Relaxed structures: Fe2Ni3

In Fe2Ni3, a fraction x of the Ni atoms was replaced by Co. Every composition used one cell of 5 atoms with 3 of these sites, and the atoms and the lattice relaxed.

Fe2Co3 (I4/mmm), spin-polarized, relaxed in PBE (VASP):
{"group": "I4/mmm", "cell": {"a": 2.833, "c": 14.16}, "sites": [["Co", "2b", 0, 0, 0.5], ["Co", "4e", 0, 0, 0.3024], ["Fe", "4e", 0, 0, 0.1013]]}
